Relaxed structures: SrS

Films of SrS with (001) faces were cut to different thicknesses. Each has the bulk's composition, and bare surfaces. The in-plane lattice was held at the bulk's, and all atoms relaxed.

The (001) surface of SrS (Fm-3m), 9.0 Å film, relaxed in r2SCAN (VASP):
6
Lattice="4.2758 0 0 0 4.2758 0 0 0 18.9792" pbc="T T F"
S 0 0 6.467
Sr 2.138 2.138 6.525
Sr 0 0 9.49
S 2.138 2.138 9.49
S 0 0 12.512
Sr 2.138 2.138 12.454

The (001) surface of SrS (Fm-3m), 12.0 Å film, relaxed in r2SCAN (VASP):
8
Lattice="4.2758 0 0 0 4.2758 0 0 0 21.9687" pbc="T T F"
S 0 0 6.448
Sr 2.138 2.138 6.511
Sr 0 0 9.46
S 2.138 2.138 9.475
S 0 0 12.493
Sr 2.138 2.138 12.509
Sr 0 0 15.458
S 2.138 2.138 15.521

The (001) surface of SrS (Fm-3m), 14.9 Å film, relaxed in r2SCAN (VASP):
10
Lattice="4.2758 0 0 0 4.2758 0 0 0 24.9583" pbc="T T F"
S 0 0 6.431
Sr 2.138 2.138 6.491
Sr 0 0 9.444
S 2.138 2.138 9.455
S 0 0 12.479
Sr 2.138 2.138 12.479
Sr 0 0 15.514
S 2.138 2.138 15.503
S 0 0 18.528
Sr 2.138 2.138 18.467

The (001) surface of SrS (Fm-3m), 17.9 Å film, relaxed in r2SCAN (VASP):
12
Lattice="4.2758 0 0 0 4.2758 0 0 0 27.9479" pbc="T T F"
S 0 0 6.411
Sr 2.138 2.138 6.472
Sr 0 0 9.425
S 2.138 2.138 9.437
S 0 0 12.46
Sr 2.138 2.138 12.463
Sr 0 0 15.485
S 2.138 2.138 15.488
S 0 0 18.511
Sr 2.138 2.138 18.523
Sr 0 0 21.476
S 2.138 2.138 21.537
